Relaxed structures: Ru2N

Films of Ru2N with (11-20) faces were cut to different thicknesses. Each has the bulk's composition, and bare surfaces. The in-plane lattice was held at the bulk's, and all atoms relaxed.

Ru2N (R-3m), relaxed in PBE (VASP):
{"group": "R-3m", "cell": {"a": 2.761, "c": 15.232}, "sites": [["N", "3a", 0, 0, 0], ["Ru", "6c", 0, 0, 0.2402]]}

The (11-20) surface of Ru2N (R-3m), 4.1 Å film, relaxed in PBE (VASP):
9
Lattice="5.323 -0.0102 0 -1.4232 4.5653 0 0 0 15.754" pbc="T T F"
N -0.712 2.283 5.803
Ru 0.784 1.602 6.603
Ru 3.115 2.953 6.603
N 0 0 7.877
Ru 3.547 0.756 7.877
Ru 0.353 3.799 7.877
Ru 0.784 1.602 9.151
Ru 3.115 2.953 9.151
N -0.712 2.283 9.951

The (11-20) surface of Ru2N (R-3m), 5.5 Å film, relaxed in PBE (VASP):
12
Lattice="5.323 -0.0102 0 -1.4232 4.5653 0 0 0 17.131" pbc="T T F"
N -0.712 2.283 5.5
Ru 0.688 1.805 6.561
Ru 3.211 2.75 6.561
N 0 0 7.069
Ru 3.714 0.591 7.973
Ru 0.186 3.964 7.973
Ru 0.898 1.681 9.158
Ru 3.002 2.874 9.158
N -0.712 2.283 10.062
Ru 3.923 0.467 10.57
Ru -0.023 4.088 10.57
N 0 0 11.631

The (11-20) surface of Ru2N (R-3m), 6.9 Å film, relaxed in PBE (VASP):
15
Lattice="5.323 -0.0102 0 -1.4232 4.5653 0 0 0 18.508" pbc="T T F"
N -0.712 2.283 5.446
Ru 0.717 1.765 6.449
Ru 3.183 2.79 6.449
N 0 0 6.94
Ru 3.806 0.68 7.96
Ru 0.094 3.876 7.96
Ru 0.996 1.512 9.254
N -0.712 2.283 9.254
Ru 2.903 3.043 9.254
Ru 3.806 0.68 10.548
Ru 0.094 3.876 10.548
N 0 0 11.568
Ru 0.717 1.765 12.059
Ru 3.183 2.79 12.059
N -0.712 2.283 13.062
